Relaxed structures: TiS2

Films of TiS2 with (001) faces were cut to different thicknesses. Each has the bulk's composition, and bare surfaces. The in-plane lattice was held at the bulk's, and all atoms relaxed.

The (001) surface of TiS2 (Fd-3m), 4.8 Å film, relaxed in PBE (GPAW):
12
Lattice="6.9435 0 0 0 6.9435 0 0 0 15.4234" pbc="T T F"
S 0 1.879 6.349
S 0 5.065 6.349
S 3.472 1.835 6.358
S 3.472 5.108 6.358
Ti 1.915 3.472 6.795
Ti 5.029 3.472 6.795
Ti 0 1.557 8.628
Ti 0 5.387 8.628
S 1.637 0 9.065
S 5.307 0 9.065
S 1.593 3.472 9.074
S 5.351 3.472 9.074

The (001) surface of TiS2 (Fd-3m), 7.2 Å film, relaxed in PBE (GPAW):
18
Lattice="6.9435 0 0 0 6.9435 0 0 0 17.8247" pbc="T T F"
S 3.472 1.856 6.244
S 3.472 5.087 6.244
S 0 1.853 6.491
S 0 5.091 6.491
Ti 1.875 3.472 6.716
Ti 5.069 3.472 6.716
S 1.728 0 8.801
S 5.215 0 8.801
Ti 0 1.736 8.912
Ti 0 5.208 8.912
S 1.728 3.472 9.024
S 5.215 3.472 9.024
Ti 1.875 0 11.109
Ti 5.069 0 11.109
S 0 1.619 11.334
S 0 5.325 11.334
S 3.472 1.616 11.581
S 3.472 5.328 11.581

The (001) surface of TiS2 (Fd-3m), 9.6 Å film, relaxed in PBE (GPAW):
24
Lattice="6.9435 0 0 0 6.9435 0 0 0 20.226" pbc="T T F"
S 3.472 1.847 6.229
S 3.472 5.097 6.229
S 0 1.851 6.429
S 0 5.092 6.429
Ti 1.885 3.472 6.684
Ti 5.059 3.472 6.684
Ti 0 1.654 8.802
Ti 0 5.29 8.802
S 1.721 0 8.912
S 5.222 0 8.912
S 1.695 3.472 8.969
S 5.249 3.472 8.969
S 0 1.721 11.314
S 3.472 1.695 11.257
S 0 5.222 11.314
S 3.472 5.249 11.257
Ti 1.654 0 11.424
Ti 5.29 0 11.424
Ti 3.472 1.885 13.542
Ti 3.472 5.059 13.542
S 1.851 0 13.797
S 5.092 0 13.797
S 1.847 3.472 13.997
S 5.097 3.472 13.997

The (001) surface of TiS2 (Fd-3m), 12.0 Å film, relaxed in PBE (GPAW):
30
Lattice="6.9435 0 0 0 6.9435 0 0 0 22.6272" pbc="T T F"
S 3.472 1.848 6.199
S 3.472 5.095 6.199
S 0 1.854 6.412
S 0 5.089 6.412
Ti 1.881 3.472 6.653
Ti 5.063 3.472 6.653
Ti 0 1.675 8.809
Ti 0 5.269 8.809
S 1.727 0 8.862
S 5.217 0 8.862
S 1.712 3.472 8.944
S 5.232 3.472 8.944
Ti 1.736 0 11.314
Ti 5.208 0 11.314
S 0 1.701 11.264
S 0 5.242 11.264
S 3.472 1.701 11.363
S 3.472 5.242 11.363
S 1.76 3.472 13.683
S 5.183 3.472 13.683
S 1.745 0 13.765
S 5.198 0 13.765
Ti 3.472 1.675 13.818
Ti 3.472 5.269 13.818
Ti 1.591 3.472 15.974
Ti 5.352 3.472 15.974
S 3.472 1.854 16.215
S 3.472 5.089 16.215
S 0 1.848 16.429
S 0 5.095 16.429
